Crystal record: NaMnGeO4 (Cmcm)

The starting structure is that of LiVSiO4 (Cmcm), with V replaced by Mn, Si replaced by Ge, and Li replaced by Na.

Method
VASP relaxed the atoms and the lattice in PBE+U, with PBE PAW potentials (O, Na_pv, Mn_pv, Ge_d), a 520 eV cutoff, Gaussian smearing of 0.05 eV, U = 3.9 eV on Mn d and 5×5×3 k-points along the computed cell's own vectors. r2SCAN was run once at that geometry, with no U, from the same starting spins. The spins are collinear and spin–orbit coupling is left out, so no moment has an orbital part. An atom's moment is the part within a sphere round it, so the atoms' moments needn't add up to the cell's. In a test, such moments on V to Ni lay typically 0.2 to 0.4 μB from measured ordered moments. In a test, a search of spin orders like the one below ended with antiparallel spins for three in four known antiferromagnets, and with parallel ones for seven in eight ferromagnets.

Computing times, on virtual CPUs of a shared Intel Xeon server
Method | k-points | Work | Runs | Total CPU time
PBE+U (VASP) | 5×5×3 | 1 cell of 14 atoms, relaxed | 7 | 2.6 h
r2SCAN (VASP) | 5×5×3 | 1 cell of 14 atoms, fixed geometry | 1 | 15 min
A total includes any relaxation, mostly from another method's geometry, and further runs for band edges, spin states, other properties or references, whose cells and meshes can differ.

A machine-learned potential finds that the relaxed structure, once disturbed, distorts and gains about 34 meV per atom or more. In a metal, r2SCAN tends to overstate moments. The PBE+U formation energy is against the pure elements, each relaxed by the same method but with no U on Mn. It includes the fitted corrections of Wang et al. (2021) that the Materials Project uses: −0.687 eV for each O and −1.668 eV for each Mn. In a test on known compounds, such values lay typically 0.05 eV per atom from measured enthalpies, and over 0.18 in one case of ten. It doesn't show whether the crystal is stable against other compounds.

Results
Property | Method and value
Net spin moment of the 14-atom cell | PBE+U gives 8.00 μB, r2SCAN gives 8.00 μB
Formation energy | PBE+U gives −2.033 eV/atom
Volume | PBE+U gives 11.97 Å³ per atom

In PBE+U the state given has parallel spins, and no gap or one of under 0.1 eV. Its spins started with sizes of 5 μB on Mn. The crystal was first relaxed from a start with parallel spins, and two other patterns of signs were then tried at that geometry. The first state is the one given. The nearest other had antiparallel spins that cancel, and lay within 1 meV per atom of Mn of it, above or below. So small a difference leaves the true order open. The relaxation kept the symmetry of the atoms and their starting spins. Any distortions of under 0.02 Å were then averaged out.

Structure
The crystal is orthorhombic (Cmcm). Its 14-atom cell in JSON:
{"lattice_angstrom": [[2.8178, -4.3359, 0.0], [2.8178, 4.3359, 0.0], [0.0, 0.0, 6.8578]], "species": ["O", "O", "O", "O", "O", "O", "O", "O", "Na", "Na", "Mn", "Mn", "Ge", "Ge"], "fractional": [[0.2076, 0.2849, 0.25], [0.2849, 0.2076, 0.75], [0.7924, 0.7151, 0.75], [0.7151, 0.7924, 0.25], [0.2146, 0.7854, 0.0438], [0.7854, 0.2146, 0.5438], [0.2146, 0.7854, 0.4562], [0.7854, 0.2146, 0.9562], [0.6812, 0.3188, 0.25], [0.3188, 0.6812, 0.75], [0.0, 0.0, 0.0], [0.0, 0.0, 0.5], [0.665, 0.335, 0.75], [0.335, 0.665, 0.25]]}

Spin moments in μB, in the same order of atoms:
PBE+U: −0.01 −0.01 −0.01 −0.01 −0.01 −0.01 −0.01 −0.01 0.00 0.00 3.90 3.90 0.02 0.02
r2SCAN: 0.02 0.02 0.02 0.02 0.01 0.01 0.01 0.01 0.00 0.00 3.77 3.77 0.02 0.02